Relaxed structures: Hf2SSe3

Sheets with different numbers of (100) layers were taken from layered Hf2SSe3, stacked as in the bulk. Indices refer to the conventional cell of the ordered crystal (P21/m). On the hexagonal axes of the simpler crystal in which S and Se aren't told apart, (100) is of the type {0001}. Each sheet stands free in vacuum, and its atoms and in-plane lattice relaxed.

Hf2SSe3 (P21/m), relaxed in rVV10:
{"group": "P2_1/m", "cell": {"a": 6.142, "b": 3.766, "c": 13.017, "beta": 90.28}, "sites": [["Hf", "2e", 0.0024, 0.25, 0.6258], ["Hf", "2e", 0.0035, 0.25, 0.1269], ["S", "2e", 0.2267, 0.75, 0.7086], ["Se", "2e", 0.2574, 0.25, 0.9567], ["Se", "2e", 0.2613, 0.25, 0.4604], ["Se", "2e", 0.2666, 0.75, 0.2094]]}

A sheet of Hf2SSe3 (P21/m), 1 layer, relaxed in r2SCAN+D3(BJ):
12
Lattice="3.7333 0 0 0 12.8956 0 0 0 16.2741" pbc="T T F"
Se 2.8 2.678 6.502
Se 0.933 5.968 6.544
Se 0.933 12.309 6.589
S 2.8 9.128 6.814
Hf 0.933 1.63 8.093
Hf 2.8 4.825 8.099
Hf 0.933 8.071 8.175
Hf 2.8 11.265 8.181
S 0.933 3.768 9.46
Se 2.8 0.586 9.686
Se 2.8 6.927 9.73
Se 0.933 10.218 9.772

A sheet of Hf2SSe3 (P21/m), 1 layer, relaxed in rVV10:
12
Lattice="3.7712 0 0 0 13.019 0 0 0 16.2741" pbc="T T F"
Se 2.828 2.704 6.474
Se 0.943 6.024 6.514
Se 0.943 12.429 6.559
S 2.828 9.214 6.798
Hf 0.943 1.646 8.094
Hf 2.828 4.872 8.106
Hf 0.943 8.147 8.169
Hf 2.828 11.373 8.18
S 0.943 3.805 9.477
Se 2.828 0.59 9.715
Se 2.828 6.995 9.76
Se 0.943 10.315 9.8

A sheet of Hf2SSe3 (P21/m), 2 layers, relaxed in r2SCAN+D3(BJ):
24
Lattice="3.7296 0 0 0 12.8847 0 0 0 22.4161" pbc="T T F"
Se 2.797 2.678 6.502
Se 0.932 5.944 6.532
Se 0.932 12.309 6.568
S 2.797 9.123 6.771
Hf 0.932 1.629 8.09
Hf 2.797 4.821 8.104
Hf 0.932 8.064 8.132
Hf 2.797 11.252 8.152
S 0.932 3.764 9.47
Se 2.797 0.572 9.67
Se 2.797 6.942 9.698
Se 0.932 10.2 9.739
Se 2.797 2.714 12.677
Se 0.932 5.972 12.718
Se 0.932 12.342 12.746
S 2.797 9.15 12.947
Hf 0.932 1.661 14.264
Hf 2.797 4.849 14.284
Hf 0.932 8.092 14.312
Hf 2.797 11.284 14.326
S 0.932 3.79 15.645
Se 2.797 0.605 15.848
Se 2.797 6.969 15.884
Se 0.932 10.235 15.914

A sheet of Hf2SSe3 (P21/m), 2 layers, relaxed in rVV10:
24
Lattice="3.7698 0 0 0 13.0161 0 0 0 22.4161" pbc="T T F"
Se 2.827 2.708 6.482
Se 0.942 6.001 6.511
Se 0.942 12.437 6.545
S 2.827 9.216 6.759
Hf 0.942 1.647 8.098
Hf 2.827 4.871 8.121
Hf 0.942 8.146 8.129
Hf 2.827 11.366 8.157
S 0.942 3.803 9.499
Se 2.827 0.576 9.707
Se 2.827 7.017 9.736
Se 0.942 10.303 9.775
Se 2.827 2.742 12.642
Se 0.942 6.028 12.681
Se 0.942 12.469 12.709
S 2.827 9.242 12.917
Hf 0.942 1.679 14.259
Hf 2.827 4.899 14.287
Hf 0.942 8.174 14.295
Hf 2.827 11.398 14.318
S 0.942 3.83 15.657
Se 2.827 0.608 15.871
Se 2.827 7.044 15.905
Se 0.942 10.337 15.934
